Relaxed structures: TiTaNbCo9

In TiTaNbCo9, every Nb atom was replaced by Mo, Hf or W. Each began in the structure of TiTaNbCo9, and the atoms and the lattice relaxed within its symmetry.

TiTaWCo9 (P4mm), relaxed in MS2 (GPAW):
{"group": "P4mm", "cell": {"a": 3.564, "c": 10.669}, "sites": [["Co", "1b", 0.5, 0.5, 0.3316], ["Co", "1b", 0.5, 0.5, 0.6687], ["Co", "1b", 0.5, 0.5, 0.9994], ["Co", "2c", 0, 0.5, 0.1623], ["Co", "2c", 0, 0.5, 0.5026], ["Co", "2c", 0, 0.5, 0.8354], ["Ta", "1a", 0, 0, 0.3361], ["Ti", "1a", 0, 0, 0.6664], ["W", "1a", 0, 0, 0.9971]]}
